Relaxed structures: BaPd4BiP2

One point defect at a time was put into BaPd4BiP2: P vacancy; Pd-on-P antisite; Pd vacancy. The perfect cell has 32 atoms. Its lattice was held, and the atoms relaxed.

BaPd4BiP2 (P4/mmm), relaxed in r2SCAN:
{"group": "P4/mmm", "cell": {"a": 4.188, "c": 9.778}, "sites": [["Ba", "1a", 0, 0, 0], ["Bi", "1b", 0, 0, 0.5], ["P", "2h", 0.5, 0.5, 0.1929], ["Pd", "4i", 0, 0.5, 0.3017]]}

A neutral P vacancy in BaPd4BiP2 (P4/mmm), 32-atom cell, relaxed in r2SCAN:
{"group": "I4mm", "cell": {"a": 8.377, "c": 19.556}, "sites": [["Ba", "8c", 0.2486, 0.2486, 0.75], ["Bi", "8c", 0.2435, 0.2435, 0.4985], ["P", "2a", 0, 0, 0.1552], ["P", "2a", 0, 0, 0.6567], ["P", "2a", 0, 0, 0.8474], ["P", "4b", 0, 0.5, 0.1533], ["P", "4b", 0, 0.5, 0.3483], ["Pd", "8d", 0, 0.2441, 0.3984], ["Pd", "8d", 0, 0.2495, 0.9025], ["Pd", "8d", 0, 0.2495, 0.6009], ["Pd", "8d", 0, 0.2497, 0.098]]}

A neutral P vacancy in BaPd4BiP2 (P4/mmm), 32-atom cell, relaxed in PBEsol:
{"group": "I4mm", "cell": {"a": 8.277, "c": 19.37}, "sites": [["Ba", "8c", 0.2499, 0.2499, 0.2505], ["Bi", "8c", 0.2416, 0.2416, 0.4985], ["P", "2a", 0, 0, 0.154], ["P", "2a", 0, 0, 0.6617], ["P", "2a", 0, 0, 0.846], ["P", "4b", 0, 0.5, 0.156], ["P", "4b", 0, 0.5, 0.3466], ["Pd", "8d", 0, 0.2411, 0.395], ["Pd", "8d", 0, 0.2479, 0.6033], ["Pd", "8d", 0, 0.2501, 0.9021], ["Pd", "8d", 0, 0.2517, 0.0979]]}

A neutral Pd-on-P antisite in BaPd4BiP2 (P4/mmm), 32-atom cell, relaxed in r2SCAN:
{"group": "I4mm", "cell": {"a": 8.377, "c": 19.556}, "sites": [["Ba", "8c", 0.2406, 0.2406, 0.7511], ["Bi", "8c", 0.2446, 0.2446, 0.5001], ["P", "2a", 0, 0, 0.1686], ["P", "2a", 0, 0, 0.653], ["P", "2a", 0, 0, 0.8503], ["P", "4b", 0, 0.5, 0.1543], ["P", "4b", 0, 0.5, 0.3506], ["Pd", "2a", 0, 0, 0.2918], ["Pd", "8d", 0, 0.2412, 0.3972], ["Pd", "8d", 0, 0.2441, 0.1044], ["Pd", "8d", 0, 0.2505, 0.9043], ["Pd", "8d", 0, 0.2529, 0.5996]]}

A neutral Pd-on-P antisite in BaPd4BiP2 (P4/mmm), 32-atom cell, relaxed in PBEsol:
{"group": "I4mm", "cell": {"a": 8.277, "c": 19.37}, "sites": [["Ba", "8c", 0.2407, 0.2407, 0.7515], ["Bi", "8c", 0.244, 0.244, 0.5001], ["P", "2a", 0, 0, 0.1687], ["P", "2a", 0, 0, 0.6561], ["P", "2a", 0, 0, 0.8486], ["P", "4b", 0, 0.5, 0.1568], ["P", "4b", 0, 0.5, 0.3484], ["Pd", "2a", 0, 0, 0.2911], ["Pd", "8d", 0, 0.2404, 0.3951], ["Pd", "8d", 0, 0.2449, 0.1048], ["Pd", "8d", 0, 0.2507, 0.9035], ["Pd", "8d", 0, 0.2521, 0.6013]]}

A neutral Pd vacancy in BaPd4BiP2 (P4/mmm), 32-atom cell, relaxed in r2SCAN:
{"group": "Imm2", "cell": {"a": 8.377, "b": 8.377, "c": 19.556}, "sites": [["Ba", "4c", 0.2461, 0.5, 0.2477], ["Ba", "4c", 0.2463, 0, 0.2554], ["Bi", "4c", 0.2307, 0, 0.4924], ["Bi", "4c", 0.2462, 0, 0.0038], ["P", "4d", 0, 0.231, 0.3531], ["P", "4d", 0, 0.2512, 0.6572], ["P", "4d", 0, 0.2578, 0.8491], ["P", "4d", 0, 0.2608, 0.1482], ["Pd", "2a", 0, 0, 0.1039], ["Pd", "2a", 0, 0, 0.6015], ["Pd", "2a", 0, 0, 0.8981], ["Pd", "2b", 0, 0.5, 0.0823], ["Pd", "2b", 0, 0.5, 0.3922], ["Pd", "2b", 0, 0.5, 0.6023], ["Pd", "2b", 0, 0.5, 0.9092], ["Pd", "8e", 0.2452, 0.2421, 0.5984], ["Pd", "8e", 0.2496, 0.2676, 0.4009]]}

A neutral Pd vacancy in BaPd4BiP2 (P4/mmm), 32-atom cell, relaxed in PBEsol:
{"group": "Imm2", "cell": {"a": 8.277, "b": 8.277, "c": 19.37}, "sites": [["Ba", "4c", 0.2439, 0.5, 0.2473], ["Ba", "4c", 0.2453, 0, 0.2556], ["Bi", "4c", 0.2245, 0, 0.4913], ["Bi", "4c", 0.2461, 0, 0.0034], ["P", "4d", 0, 0.2232, 0.354], ["P", "4d", 0, 0.2516, 0.6599], ["P", "4d", 0, 0.2605, 0.8462], ["P", "4d", 0, 0.2636, 0.1497], ["Pd", "2a", 0, 0, 0.1058], ["Pd", "2a", 0, 0, 0.6037], ["Pd", "2a", 0, 0, 0.8952], ["Pd", "2b", 0, 0.5, 0.0811], ["Pd", "2b", 0, 0.5, 0.391], ["Pd", "2b", 0, 0.5, 0.603], ["Pd", "2b", 0, 0.5, 0.9095], ["Pd", "8e", 0.2447, 0.244, 0.5993], ["Pd", "8e", 0.2491, 0.231, 0.8997]]}
